Orthorhombic Ta3WSe8 from first principles

This crystal was built from Nb3WO8 (Cmmm; itself made from NbO2 by substitution) by replacing Nb by Ta, then replacing O by Se.

How was it computed?
Structure relaxed by r2SCAN in the program VASP. Relaxed separately: PBEsol (GPAW) and the machine-learned potential PET-OMAD-S.

Computing times, on virtual CPUs of a shared Intel Xeon server
Method | k-points | One run
r2SCAN (VASP) | 5×5×5 | not given
r2SCAN (GPAW) | 5×5×5 | 20 min on 8 CPUs
PBEsol (GPAW) | 5×5×5 | 2.7 min on 6 CPUs
rSCAN (GPAW) | 5×5×5 | 24 min on 8 CPUs
PET-OMAD-S | n/a | under 1 s on 1 CPU
One run is the wall time to compute the 12-atom cell from scratch, at fixed geometry with those k-points, plus any analysis of its bands, orbitals and charges, which differs between methods.

A machine-learned potential finds that this structure, once disturbed, distorts and gains at least 43 meV per atom. The density of states is a broadened average over interpolated bands, and can be 20% or more from the value at the Fermi level itself.

Where are the atoms?
The crystal is orthorhombic, Cmmm (No. 65), with a = 8.876 Å, b = 8.902 Å, c = 6.959 Å. Its sites are Se 4g (0.285, 0, 0), 8n (0, 0.205, 0.248), 4h (0.299, 0, 1/2); Ta 4l (0, 1/2, 0.229), 2d (0, 0, 1/2); W 2a (0, 0, 0).

What does the calculation predict?
Method | Formation energy (eV/atom) | Volume per atom (Å³) | Density of states within 0.4 eV of E_F (states/eV per atom)
r2SCAN | −0.565 | 22.91 | 0.56
PBEsol | −0.478 | 22.23 | 0.57
PET-OMAD-S | n/a | 22.08 | n/a

It has no band gap in r2SCAN, and the states at the Fermi level are mainly Ta d, W d and Se p.

What is known of its stability?
At 0 K, PET-OMAD-S finds it unstable against strain.